Trigonal AlInGaB3N3P3 from first principles

This crystal was modelled from AlBNP (P3m1; itself made from BN by substitution) by replacing 33.3% of the Al by Ga in an ordered pattern, then replacing 50% of the Al by In in an ordered pattern.

Method
We optimised the atoms and lattice with plane-wave PBE in VASP, keeping the symmetry. We then ran G0W0@PBE (VASP) on the result. For comparison we relaxed it with the machine-learned potential PET-OMat-S+D3(BJ).

Computing times, on virtual CPUs of a shared server
Method | k-points | One run
PBE (VASP) | 5×5×5 | not given
MS2 (GPAW) | 5×5×5 | 5.7 min on 4 CPUs
HSEsol (VASP) | 3×3×3 | not given
G0W0@PBE (VASP) | 2×2×2 | not given
PET-OMat-S+D3(BJ) | n/a | under 1 s on 1 CPU
One run is the wall time to compute the 12-atom cell from scratch, at fixed geometry with those k-points, plus any analysis of its bands, orbitals and charges, which differs between methods.

The G0W0@PBE gap is rough, as its k-mesh is coarse. The formation energy's elemental references include orthorhombic P.

Structure
data_AlInGaB3N3P3
_symmetry_space_group_name_H-M 'P3'
_symmetry_Int_Tables_number 143
_cell_length_a 5.63
_cell_length_b 5.63
_cell_length_c 5.481
_cell_angle_alpha 90
_cell_angle_beta 90
_cell_angle_gamma 120
loop_
_atom_site_label
_atom_site_fract_x
_atom_site_fract_y
_atom_site_fract_z
B1 0.0008 0.6597 0.4559
N1 0.0054 0.6427 0.1687
Ga1 0.6667 0.3333 0.0336
In1 0 0 0.0177
Al1 0.3333 0.6667 0.0553
P1 0.6667 0.3333 0.5963
P2 0 0 0.5668
P3 0.3333 0.6667 0.6065

Properties
Property | Method and value
Band gap (eV) | PBE gives 0.50, G0W0@PBE gives 1.39
Formation energy (eV/atom) | PBE gives −0.436, PET-OMat-S+D3(BJ) gives −0.522
Volume per atom (Å³) | PBE gives 12.54, PET-OMat-S+D3(BJ) gives 12.24
Bulk modulus (GPa) | PET-OMat-S+D3(BJ) gives 152

In PBE the gap is direct in this ordered cell; the valence edge is mainly P p, B p and N p.

Stability
At 0 K, PBE finds no imaginary vibration at the zone centre. Its PBE energy of mixing from Al2GaB3N3P3 and In2GaB3N3P3 in the P31m structure is −8 meV/atom.